Trigonal Fe3Rh from first principles

Fe3Rh was built from Fe3Co (R-3m; itself made from Fe by substitution) by replacing Co by Rh.

We optimised the atoms and lattice with plane-wave LDA in VASP, keeping the symmetry. We then ran r2SCAN (VASP) and PBEsol (GPAW) on the result. For comparison we relaxed it with the machine-learned potential MACE-MPA-0.

Computing times, on virtual CPUs of a shared server
Method | k-points | One run
LDA (VASP) | 16×16×16 | not given
PBEsol (GPAW) | 16×16×16 | 7.9 min on 8 CPUs
r2SCAN (VASP) | 16×16×16 | not given
MACE-MPA-0 | n/a | under 1 s on 1 CPU
One run is the wall time to compute the 4-atom cell from scratch, at fixed geometry with those k-points, plus any analysis of its bands, orbitals and charges, which differs between methods.

The Fermi velocity is from interpolated bands, which at times puts it 10 to 20% too low. The density of states is a broadened average over interpolated bands, and can be 20% or more from the value at the Fermi level itself. Bulk Fe3Rh was computed with parallel spins. At its relaxed geometry under LDA, the lower of two antiparallel starts ends about 55 meV per magnetic atom higher, and no other order was tried.

The crystal is trigonal (R-3m). Its primitive cell in fractional coordinates:
a, b, c = 2.515, 4.701, 4.701 Å; α, β, γ = 116.89°, 79.73°, 79.73°
Fe 0 0 0.5
Fe 0.5 0.5 0.5
Fe 0 0.5 0
Rh 0.5 0 0

Property | Method and value
Formation energy (eV/atom) | LDA gives 0.125, MACE-MPA-0 gives 0.027
Spin moment per atom (μB) | LDA gives 1.99, r2SCAN gives 2.33, PBEsol gives 2.06
Volume per atom (Å³) | LDA gives 11.65, MACE-MPA-0 gives 12.89
Bulk modulus (GPa) | MACE-MPA-0 gives 193
Density of states at E_F (states/eV per atom) | LDA gives 1.09, r2SCAN gives 0.41, PBEsol gives 0.91
Mean Fermi velocity (10⁵ m/s) | LDA gives 3.4, r2SCAN gives 5.5, PBEsol gives 3.7

It has no band gap in LDA, and the states at the Fermi level are mainly Fe d and Rh d.

At 0 K, MACE-MPA-0 finds no imaginary vibration in a supercell of 64 atoms. In LDA it is unstable against its elements.